Relaxed structures: In2Ga2P3As

One point defect at a time was put into In2Ga2P3As: In-on-P antisite (site 1 of 2); P vacancy (site 2 of 2); P-on-In antisite. The perfect cell has 32 atoms. Its lattice was held, and the atoms relaxed.

In2Ga2P3As (Amm2), relaxed in r2SCAN+D3(BJ)-ATM:
{"group": "Amm2", "cell": {"a": 4.031, "b": 8.036, "c": 11.493}, "sites": [["As", "2b", 0.5, 0, 0.6147], ["Ga", "2a", 0, 0, 0.0004], ["Ga", "2a", 0, 0, 0.4958], ["In", "4e", 0.5, 0.2455, 0.2522], ["P", "2b", 0.5, 0, 0.114], ["P", "4d", 0, 0.2497, 0.8854]]}

A neutral In-on-P antisite (site 1 of 2) in In2Ga2P3As (Amm2), 32-atom cell, relaxed in r2SCAN:
32
Lattice="-8.0939 0 0 4.0469 -8.0635 0 0 0 11.5379" pbc="T T T"
Ga -4.047 -4.052 0.055
Ga 0 -4.023 0.084
Ga -4.047 -0.041 0.061
P -4.047 -6.055 1.322
P -4.047 -2.05 1.344
P 0 -1.966 1.294
P 0 -6.057 1.351
In -6.095 -2.011 2.82
In -1.999 -2.011 2.82
In -2.042 -5.979 2.873
In 2.042 -5.979 2.873
As -2.036 -8.048 4.449
As 2.036 -8.048 4.449
P -6.089 -3.958 4.404
P -2.005 -3.958 4.404
Ga 0 -4.052 5.714
Ga -4.047 -3.819 5.698
Ga 0 -8.027 5.793
Ga 0 -0.258 5.834
In -4.047 -6.005 6.959
P 0 -6.036 7.047
P 0 -2.171 7.133
P -4.047 -1.904 7.086
In -6.053 -2.001 8.632
In -2.041 -2.001 8.632
In -1.896 -6.139 8.713
In 1.896 -6.139 8.713
As -2.017 -4.045 10.233
As 2.017 -4.045 10.233
P -6.038 -0.046 10.264
P -2.056 -0.046 10.264
Ga -4.047 -8.045 11.517

A neutral In-on-P antisite (site 1 of 2) in In2Ga2P3As (Amm2), 32-atom cell, relaxed in PBEsol:
32
Lattice="-8.0671 0 0 4.0336 -8.0399 0 0 0 11.4864" pbc="T T T"
Ga -4.034 -4.041 0.058
Ga 0 -4.013 0.084
Ga -4.034 -0.043 0.066
P -4.034 -6.04 1.318
P 0 -6.041 1.348
P -4.034 -2.045 1.344
P 0 -1.956 1.281
In -6.08 -1.997 2.805
In -1.987 -1.997 2.805
In -2.036 -5.956 2.86
In 2.036 -5.956 2.86
As -2.036 -8.017 4.435
As 2.036 -8.017 4.435
P -6.069 -3.939 4.381
P -1.998 -3.939 4.381
Ga 0 -4.042 5.684
Ga -4.034 -3.805 5.661
Ga 0 -8.003 5.768
Ga 0 -0.263 5.824
In -4.034 -5.981 6.926
P 0 -6.017 7.013
P 0 -2.174 7.114
P -4.034 -1.903 7.056
In -6.029 -1.997 8.597
In -2.038 -1.997 8.597
In -1.891 -6.131 8.667
In 1.891 -6.131 8.667
As -2.011 -4.041 10.183
As 2.011 -4.041 10.183
P -6.015 -0.049 10.218
P -2.052 -0.049 10.218
Ga -4.034 -8.018 11.458

A neutral In-on-P antisite (site 1 of 2) in In2Ga2P3As (Amm2), 32-atom cell, relaxed in r2SCAN+D3(BJ)-ATM:
32
Lattice="-8.0625 0 0 4.0313 -8.0364 0 0 0 11.4935" pbc="T T T"
Ga -4.031 -4.039 0.055
Ga 0 -4.01 0.084
Ga -4.031 -0.042 0.063
P -4.031 -6.036 1.315
P 0 -6.038 1.346
P -4.031 -2.044 1.34
P 0 -1.959 1.286
In -6.073 -2.001 2.81
In -1.99 -2.001 2.81
In -2.035 -5.957 2.862
In 2.035 -5.957 2.862
As -2.031 -8.018 4.434
As 2.031 -8.018 4.434
P -6.065 -3.943 4.387
P -1.997 -3.943 4.387
Ga 0 -4.04 5.69
Ga -4.031 -3.805 5.673
Ga 0 -7.999 5.77
Ga 0 -0.259 5.818
In -4.031 -5.983 6.933
P 0 -6.015 7.018
P 0 -2.168 7.108
P -4.031 -1.898 7.057
In -6.028 -1.995 8.599
In -2.034 -1.995 8.599
In -1.889 -6.121 8.678
In 1.889 -6.121 8.678
As -2.009 -4.033 10.193
As 2.009 -4.033 10.193
P -6.014 -0.047 10.226
P -2.049 -0.047 10.226
Ga -4.031 -8.018 11.47

A neutral P vacancy (site 2 of 2) in In2Ga2P3As (Amm2), 32-atom cell, spin-polarized, relaxed in r2SCAN:
{"group": "Cmm2", "cell": {"a": 8.094, "b": 16.127, "c": 11.538}, "sites": [["As", "2a", 0, 0, 0.382], ["As", "2b", 0, 0.5, 0.386], ["As", "4e", 0, 0.2637, 0.8781], ["Ga", "4c", 0.25, 0.25, 0.5038], ["Ga", "4c", 0.25, 0.25, 0.9973], ["Ga", "4d", 0.2263, 0, 0.0055], ["Ga", "4d", 0.2457, 0, 0.5042], ["In", "4e", 0, 0.1289, 0.2489], ["In", "4e", 0, 0.1301, 0.7449], ["In", "4e", 0, 0.373, 0.2479], ["In", "4e", 0, 0.4069, 0.7553], ["P", "2a", 0, 0, 0.8785], ["P", "4e", 0, 0.2506, 0.3885], ["P", "8f", 0.246, 0.3761, 0.6169], ["P", "8f", 0.2486, 0.1261, 0.1127]]}

A neutral P vacancy (site 2 of 2) in In2Ga2P3As (Amm2), 32-atom cell, spin-polarized, relaxed in PBEsol:
{"group": "Cmm2", "cell": {"a": 8.067, "b": 16.08, "c": 11.486}, "sites": [["As", "2a", 0, 0, 0.3821], ["As", "2b", 0, 0.5, 0.3859], ["As", "4e", 0, 0.2635, 0.878], ["Ga", "4c", 0.25, 0.25, 0.5041], ["Ga", "4c", 0.25, 0.25, 0.9977], ["Ga", "4d", 0.2304, 0, 0.0029], ["Ga", "4d", 0.2461, 0, 0.5048], ["In", "4e", 0, 0.1286, 0.2479], ["In", "4e", 0, 0.1298, 0.7445], ["In", "4e", 0, 0.3727, 0.2479], ["In", "4e", 0, 0.4072, 0.7576], ["P", "2a", 0, 0, 0.8778], ["P", "4e", 0, 0.2501, 0.3885], ["P", "8f", 0.2447, 0.3762, 0.6178], ["P", "8f", 0.2493, 0.1259, 0.1123]]}

A neutral P vacancy (site 2 of 2) in In2Ga2P3As (Amm2), 32-atom cell, spin-polarized, relaxed in r2SCAN+D3(BJ)-ATM:
{"group": "Cmm2", "cell": {"a": 8.063, "b": 16.073, "c": 11.493}, "sites": [["As", "2a", 0, 0, 0.3822], ["As", "2b", 0, 0.5, 0.3859], ["As", "4e", 0, 0.2637, 0.8781], ["Ga", "4c", 0.25, 0.25, 0.5041], ["Ga", "4c", 0.25, 0.25, 0.9974], ["Ga", "4d", 0.228, 0, 0.0043], ["Ga", "4d", 0.2459, 0, 0.5045], ["In", "4e", 0, 0.1287, 0.2486], ["In", "4e", 0, 0.1301, 0.7447], ["In", "4e", 0, 0.3729, 0.2479], ["In", "4e", 0, 0.4072, 0.7568], ["P", "2a", 0, 0, 0.8781], ["P", "4e", 0, 0.2504, 0.3886], ["P", "8f", 0.2453, 0.3761, 0.6172], ["P", "8f", 0.2489, 0.1259, 0.1123]]}

A neutral P-on-In antisite in In2Ga2P3As (Amm2), 32-atom cell, relaxed in r2SCAN:
32
Lattice="-8.0939 0 0 4.0469 -8.0635 0 0 0 11.5379" pbc="T T T"
Ga -4.043 -7.978 0.049
Ga -0.004 -7.978 0.049
P -4.122 -5.932 1.301
P 0.075 -5.932 1.301
P -4.04 -1.96 1.347
P -0.006 -1.96 1.347
In -2.023 -5.981 2.755
In 2.023 -6.017 2.927
In -6.07 -2.089 2.873
In -2.023 -2.088 2.88
As -2.023 -8.051 4.388
P -2.023 -4.085 4.443
P 2.023 -4.055 4.507
As -2.023 -0.06 4.505
Ga -4.023 -4.149 5.769
Ga -0.024 -4.149 5.769
Ga -8.046 -0.082 5.835
Ga -4.095 -0.082 5.835
P -4.01 -6.137 7.123
P -0.037 -6.137 7.123
P -4.135 -2.158 7.115
P 0.088 -2.158 7.115
P -6.07 -1.914 8.431
In 2.023 -6.046 8.597
In -2.023 -1.955 8.649
In -2.023 -6.207 8.73
As -6.07 -3.795 9.979
P 2.023 -8.003 10.24
As -2.023 -4.036 10.189
P -6.07 -0.046 10.39
Ga -4.062 -3.899 11.523
Ga 0.015 -3.899 11.523

A neutral P-on-In antisite in In2Ga2P3As (Amm2), 32-atom cell, relaxed in PBEsol:
32
Lattice="-8.0671 0 0 4.0336 -8.0399 0 0 0 11.4864" pbc="T T T"
Ga -4.038 -7.972 0.039
Ga 0.005 -7.972 0.039
P -4.103 -5.931 1.288
P 0.07 -5.931 1.288
P -4.028 -1.96 1.341
P -0.006 -1.96 1.341
In -2.017 -5.964 2.742
In 2.017 -6 2.908
In -6.05 -2.079 2.862
In -2.017 -2.08 2.868
As -2.017 -8.022 4.371
P -2.017 -4.07 4.42
P 2.017 -4.038 4.484
As -2.017 -0.055 4.483
Ga -4.009 -4.12 5.746
Ga -0.025 -4.12 5.746
Ga -8.023 -0.081 5.815
Ga -4.077 -0.081 5.815
P -4 -6.109 7.088
P -0.034 -6.109 7.088
P -4.117 -2.136 7.095
P 0.084 -2.136 7.095
P -6.05 -1.876 8.45
In 2.017 -6.016 8.56
In -2.017 -1.952 8.596
In -2.017 -6.186 8.676
As -6.05 -3.78 9.955
As -2.017 -4.031 10.141
P 2.017 -7.983 10.183
P -6.05 -0.087 10.304
Ga -4.049 -3.9 11.477
Ga 0.016 -3.9 11.477

A neutral P-on-In antisite in In2Ga2P3As (Amm2), 32-atom cell, relaxed in r2SCAN+D3(BJ)-ATM:
32
Lattice="-8.0625 0 0 4.0313 -8.0364 0 0 0 11.4935" pbc="T T T"
Ga -4.029 -7.951 0.051
Ga -0.003 -7.951 0.051
P -4.108 -5.908 1.292
P 0.077 -5.908 1.292
P -4.024 -1.952 1.343
P -0.007 -1.952 1.343
In -2.016 -5.961 2.739
In 2.016 -5.998 2.916
In -6.047 -2.086 2.864
In -2.016 -2.085 2.871
As -2.016 -8.023 4.369
P -2.016 -4.075 4.428
P 2.016 -4.043 4.493
As -2.016 -0.061 4.488
Ga -4.006 -4.139 5.749
Ga -0.025 -4.139 5.749
Ga -8.015 -0.083 5.812
Ga -4.079 -0.083 5.812
P -3.993 -6.119 7.098
P -0.038 -6.119 7.098
P -4.12 -2.152 7.086
P 0.088 -2.152 7.086
P -6.047 -1.897 8.396
In 2.016 -6.022 8.567
In -2.016 -1.945 8.613
In -2.016 -6.191 8.7
As -6.047 -3.771 9.936
As -2.016 -4.022 10.147
P 2.016 -7.975 10.202
P -6.047 -0.055 10.354
Ga -4.048 -3.881 11.475
Ga 0.017 -3.881 11.475
